BaCrSe3 (Pm-3m)

This crystal was derived from BaMoO3 (Pm-3m) by replacing O by Se, then replacing Mo by Cr.

Method
Structure relaxed by PBEsol in our DFT code. Also run on that structure: the hybrid HSE06 (VASP) and r2SCAN+SOC (VASP).

Computing times, on virtual CPUs of a shared AMD EPYC server
Method | k-points | One run
PBEsol (our DFT code) | 8×8×8 | 38 s on 1 CPU
r2SCAN+SOC (VASP) | 8×8×8 | not given
r2SCAN (VASP) | 8×8×8 | not given
r2SCAN-L (VASP) | 8×8×8 | not given
HSE06 (VASP) | 6×6×6 | not given
PBEsol+DMFT (w2dynamics) | 12×12×12 | not given
One run is the wall time to compute the 5-atom cell from scratch, at fixed geometry with those k-points, plus any analysis of its bands, orbitals and charges, which differs between methods. HSE06 (VASP) takes its exact exchange from every second k-point along each axis. DMFT's k-points and times are for primitive cells, which can have fewer atoms, and one run covers its bands and all the iterations of its loop.

A machine-learned potential finds that this structure, once disturbed, distorts and gains at least 97 meV per atom. HSE06 tends to make a metal's bands too wide and its moments too large, so a GGA is often nearer to measurement. The density of states is a broadened average over interpolated bands, and can be 20% or more from the value at the Fermi level itself. Bulk BaCrSe3 was computed with parallel spins. At its relaxed geometry under PBEsol, the lower of two antiparallel starts ends about 25 meV per magnetic atom lower, so the moment, gap and stability given are not the ground state's.

Structure
The crystal is cubic (Pm-3m). Its primitive cell in POSCAR format:
BaCrSe3
1.0
4.9168 0 0
0 4.9168 0
0 0 4.9168
Se Cr Ba
3 1 1
Direct
0 0.5 0.5
0.5 0 0.5
0.5 0.5 0
0.5 0.5 0.5
0 0 0

Stability
At 0 K, PBEsol finds it unstable in this magnetic order.

Properties
Property | Method and value
Formation energy (eV/atom) | PBEsol gives −0.926
Spin moment per atom (μB) | PBEsol gives 0.52, HSE06 gives 0.58, r2SCAN+SOC gives 0.57
Volume per atom (Å³) | PBEsol gives 23.77
Bulk modulus (GPa) | PBEsol gives 62
Density of states at E_F (states/eV per atom) | PBEsol gives 1.01, HSE06 gives 0.33, r2SCAN+SOC gives 0.63
Shear modulus (GPa) | PBEsol gives 12

It has no band gap in PBEsol, and the states at the Fermi level are mainly Se p and Cr d. It has none in HSE06 either. r2SCAN in the program VASP disagrees on the formation energy, giving −1.190 eV/atom. Dynamical mean-field theory (PBEsol+DMFT in w2dynamics; U = 4.5 eV and J = 0.7 eV on Cr d; a static U of 3 eV on Se p) describes the paramagnet at 600 K. Such results depend on U and J, and some true Mott insulators stay metals. The paramagnet is a metal whose carriers scatter strongly off the large moments of Cr, so no mass enhancement is given. It has unscreened d moments of up to 3.1 μB.